Trigonal VNi2AlO6 from first principles

VNi2AlO6 was derived from VCr2AlO6 (R3; itself made from CrVO3 by substitution) by replacing Cr by Ni.

How was it computed?
Our DFT code relaxed the cell in PBE, with our DFT code's soft PAW datasets, plane waves to 420 eV, Gaussian smearing of 0.1 eV. That geometry also served for the hybrid HSE06 (our DFT code) and PBE+U (VASP; U = 4 eV on V d, U = 3 eV on Cr d, U = 6.2 eV on Ni d).

Computing times, on virtual CPUs of a shared Intel Xeon (Granite Rapids) server
Method | k-points | One run
PBE (our DFT code) | 8×8×8 | 2 min on 4 CPUs
PBE+U (VASP) | 8×8×8 | not given
r2SCAN (our DFT code) | 8×8×8 | 4.2 min on 2 CPUs
HSE06 (our DFT code) | 5×5×5 | 6.3 min on 2 CPUs
One run is the wall time to compute the 10-atom cell from scratch, at fixed geometry with those k-points, plus any analysis of its bands, orbitals and charges, which differs between methods.

Bulk VNi2AlO6 was computed with parallel spins. At its relaxed geometry under PBE, the lower of two antiparallel starts ends within 15 meV per magnetic atom, so the true order is left open.

Where are the atoms?
The crystal is trigonal (R3). Its primitive cell in extended XYZ format, in Å:
10
Lattice="2.4678 1.4248 4.4904 -2.4678 1.4248 4.4904 0 -2.8496 4.4904" pbc="T T T"
O -0.961 1.545 7.853
O 1.819 0.06 7.853
O -0.858 -1.605 7.853
O -1.591 -0.16 5.624
O 0.657 1.458 5.624
O 0.934 -1.298 5.624
Al 0 0 11.462
V 0 0 4.764
Ni 0 0 2.038
Ni 0 0 8.662

What does the calculation predict?
Property | Method and value
Band gap (eV) | PBE gives 0.44, HSE06 gives 1.77, PBE+U gives 1.24
Formation energy (eV/atom) | PBE gives −1.774
Spin moment per atom (μB) | PBE gives 0.40, HSE06 gives 0.40, PBE+U gives 0.40
Volume per atom (Å³) | PBE gives 9.47

In PBE the valence edge is mainly O p and Ni d; the conduction edge is mainly V d.

What is known of its stability?
At 0 K, the machine-learned potential MACE-MPA-0 finds no imaginary vibration in a supercell of 80 atoms.